Relaxed structures: MoAl5

In MoAl5, one Mo atom in 6 was replaced by V, Mn or W. All runs used one cell of 36 atoms, in which the atoms and the lattice relaxed.

MoAl5 (P6322), relaxed in HISS:
{"group": "P6_322", "cell": {"a": 4.859, "c": 8.796}, "sites": [["Al", "2b", 0, 0, 0.25], ["Al", "2c", "1/3", "2/3", 0.25], ["Al", "6g", 0, 0.3383, 0], ["Mo", "2d", "1/3", "2/3", 0.75]]}

V substituting for Mo in MoAl5 (P6322), 1 in 6, relaxed in r2SCAN:
{"group": "P321", "cell": {"a": 8.426, "c": 8.839}, "sites": [["Al", "1a", 0, 0, 0], ["Al", "2d", "1/3", "2/3", 0.0005], ["Al", "3e", 0, 0.3325, 0], ["Al", "3f", 0, 0.3324, 0.5], ["Al", "3f", 0, 0.6684, 0.5], ["Al", "6g", 0.1076, 0.8876, 0.7484], ["Al", "6g", 0.1124, 0.5576, 0.7502], ["Al", "6g", 0.2208, 0.7764, 0.2508], ["Mo", "2d", "1/3", "2/3", 0.5], ["Mo", "3e", 0, 0.6665, 0], ["V", "1b", 0, 0, 0.5]]}

V substituting for Mo in MoAl5 (P6322), 1 in 6, relaxed in PBEsol:
{"group": "P321", "cell": {"a": 8.436, "c": 8.832}, "sites": [["Al", "1a", 0, 0, 0], ["Al", "2d", "1/3", "2/3", 0.0005], ["Al", "3e", 0, 0.3325, 0], ["Al", "3f", 0, 0.3326, 0.5], ["Al", "3f", 0, 0.6683, 0.5], ["Al", "6g", 0.1069, 0.8873, 0.7484], ["Al", "6g", 0.1127, 0.5584, 0.7502], ["Al", "6g", 0.2205, 0.7758, 0.2508], ["Mo", "2d", "1/3", "2/3", 0.5001], ["Mo", "3e", 0, 0.6665, 0], ["V", "1b", 0, 0, 0.5]]}

V substituting for Mo in MoAl5 (P6322), 1 in 6, relaxed in HSE06:
{"group": "P321", "cell": {"a": 8.435, "c": 8.833}, "sites": [["Al", "1a", 0, 0, 0], ["Al", "2d", "1/3", "2/3", 0.9996], ["Al", "3e", 0, 0.6675, 0], ["Al", "3f", 0, 0.3311, 0.5], ["Al", "3f", 0, 0.6677, 0.5], ["Al", "6g", 0.1067, 0.2195, 0.2515], ["Al", "6g", 0.1127, 0.5543, 0.2499], ["Al", "6g", 0.2204, 0.4446, 0.7491], ["Mo", "2d", "1/3", "2/3", 0.5], ["Mo", "3e", 0, 0.3337, 0], ["V", "1b", 0, 0, 0.5]]}

V substituting for Mo in MoAl5 (P6322), 1 in 6, relaxed in HISS:
{"group": "P321", "cell": {"a": 8.397, "c": 8.809}, "sites": [["Al", "1b", 0, 0, 0.5], ["Al", "2d", "1/3", "2/3", 0.4996], ["Al", "3e", 0, 0.3307, 0], ["Al", "3e", 0, 0.6681, 0], ["Al", "3f", 0, 0.6674, 0.5], ["Al", "6g", 0.1068, 0.2195, 0.7513], ["Al", "6g", 0.1126, 0.5543, 0.75], ["Al", "6g", 0.2204, 0.4444, 0.249], ["Mo", "2d", "1/3", "2/3", 0.0001], ["Mo", "3f", 0, 0.3339, 0.5], ["V", "1a", 0, 0, 0]]}

Mn substituting for Mo in MoAl5 (P6322), 1 in 6, relaxed in r2SCAN:
{"group": "P321", "cell": {"a": 8.41, "c": 8.795}, "sites": [["Al", "1a", 0, 0, 0], ["Al", "2d", "1/3", "2/3", 0.9993], ["Al", "3e", 0, 0.3323, 0], ["Al", "3f", 0, 0.3304, 0.5], ["Al", "3f", 0, 0.6683, 0.5], ["Al", "6g", 0.1063, 0.8887, 0.7468], ["Al", "6g", 0.1124, 0.5582, 0.7492], ["Al", "6g", 0.2206, 0.7744, 0.2501], ["Mn", "1b", 0, 0, 0.5], ["Mo", "2d", "1/3", "2/3", 0.4999], ["Mo", "3e", 0, 0.6656, 0]]}

Mn substituting for Mo in MoAl5 (P6322), 1 in 6, relaxed in PBEsol:
{"group": "P321", "cell": {"a": 8.419, "c": 8.788}, "sites": [["Al", "1a", 0, 0, 0], ["Al", "2d", "1/3", "2/3", 0.0005], ["Al", "3e", 0, 0.6677, 0], ["Al", "3f", 0, 0.3321, 0.5], ["Al", "3f", 0, 0.6692, 0.5], ["Al", "6g", 0.1058, 0.2174, 0.2532], ["Al", "6g", 0.1127, 0.5537, 0.2506], ["Al", "6g", 0.2201, 0.4464, 0.7498], ["Mn", "1b", 0, 0, 0.5], ["Mo", "2d", "1/3", "2/3", 0.5], ["Mo", "3e", 0, 0.3343, 0]]}

Mn substituting for Mo in MoAl5 (P6322), 1 in 6, relaxed in HSE06:
{"group": "P321", "cell": {"a": 8.422, "c": 8.782}, "sites": [["Al", "1b", 0, 0, 0.5], ["Al", "2d", "1/3", "2/3", 0.5008], ["Al", "3e", 0, 0.3319, 0], ["Al", "3e", 0, 0.6695, 0], ["Al", "3f", 0, 0.6677, 0.5], ["Al", "6g", 0.1058, 0.2173, 0.7535], ["Al", "6g", 0.1131, 0.5537, 0.7509], ["Al", "6g", 0.2198, 0.4465, 0.2498], ["Mn", "1a", 0, 0, 0], ["Mo", "2d", "1/3", "2/3", 0.0001], ["Mo", "3f", 0, 0.3347, 0.5]]}

Mn substituting for Mo in MoAl5 (P6322), 1 in 6, relaxed in HISS:
{"group": "P321", "cell": {"a": 8.387, "c": 8.76}, "sites": [["Al", "1b", 0, 0, 0.5], ["Al", "2d", "1/3", "2/3", 0.501], ["Al", "3e", 0, 0.3318, 0], ["Al", "3e", 0, 0.6696, 0], ["Al", "3f", 0, 0.6677, 0.5], ["Al", "6g", 0.1061, 0.2175, 0.7537], ["Al", "6g", 0.1133, 0.5539, 0.7511], ["Al", "6g", 0.2197, 0.4464, 0.2497], ["Mn", "1a", 0, 0, 0], ["Mo", "2d", "1/3", "2/3", 0.0001], ["Mo", "3f", 0, 0.3347, 0.5]]}

W substituting for Mo in MoAl5 (P6322), 1 in 6, relaxed in r2SCAN:
{"group": "P321", "cell": {"a": 8.438, "c": 8.832}, "sites": [["Al", "1b", 0, 0, 0.5], ["Al", "2d", "1/3", "2/3", 0.5002], ["Al", "3e", 0, 0.3329, 0], ["Al", "3e", 0, 0.6667, 0], ["Al", "3f", 0, 0.6666, 0.5], ["Al", "6g", 0.1086, 0.2211, 0.7498], ["Al", "6g", 0.1124, 0.5542, 0.7501], ["Al", "6g", 0.2212, 0.4461, 0.2502], ["Mo", "2d", "1/3", "2/3", 0], ["Mo", "3f", 0, 0.333, 0.5], ["W", "1a", 0, 0, 0]]}

W substituting for Mo in MoAl5 (P6322), 1 in 6, relaxed in PBEsol:
{"group": "P321", "cell": {"a": 8.447, "c": 8.826}, "sites": [["Al", "1a", 0, 0, 0], ["Al", "2d", "1/3", "2/3", 0.9998], ["Al", "3e", 0, 0.3334, 0], ["Al", "3f", 0, 0.3334, 0.5], ["Al", "3f", 0, 0.667, 0.5], ["Al", "6g", 0.1079, 0.8871, 0.7503], ["Al", "6g", 0.1127, 0.5589, 0.7499], ["Al", "6g", 0.2208, 0.7744, 0.2498], ["Mo", "2d", "1/3", "2/3", 0.5], ["Mo", "3e", 0, 0.667, 0], ["W", "1b", 0, 0, 0.5]]}

W substituting for Mo in MoAl5 (P6322), 1 in 6, relaxed in HSE06:
{"group": "P321", "cell": {"a": 8.451, "c": 8.823}, "sites": [["Al", "1b", 0, 0, 0.5], ["Al", "2d", "1/3", "2/3", 0.5002], ["Al", "3e", 0, 0.3331, 0], ["Al", "3e", 0, 0.6665, 0], ["Al", "3f", 0, 0.6666, 0.5], ["Al", "6g", 0.1078, 0.2208, 0.7497], ["Al", "6g", 0.1128, 0.5538, 0.75], ["Al", "6g", 0.2208, 0.4465, 0.2502], ["Mo", "2d", "1/3", "2/3", 0], ["Mo", "3f", 0, 0.333, 0.5], ["W", "1a", 0, 0, 0]]}

W substituting for Mo in MoAl5 (P6322), 1 in 6, relaxed in HISS:
{"group": "P321", "cell": {"a": 8.417, "c": 8.797}, "sites": [["Al", "1a", 0, 0, 0], ["Al", "2d", "1/3", "2/3", 0.0001], ["Al", "3e", 0, 0.6666, 0], ["Al", "3f", 0, 0.3331, 0.5], ["Al", "3f", 0, 0.6665, 0.5], ["Al", "6g", 0.1079, 0.2209, 0.2497], ["Al", "6g", 0.1128, 0.5539, 0.25], ["Al", "6g", 0.2209, 0.4465, 0.7502], ["Mo", "2d", "1/3", "2/3", 0.5], ["Mo", "3e", 0, 0.3329, 0], ["W", "1b", 0, 0, 0.5]]}
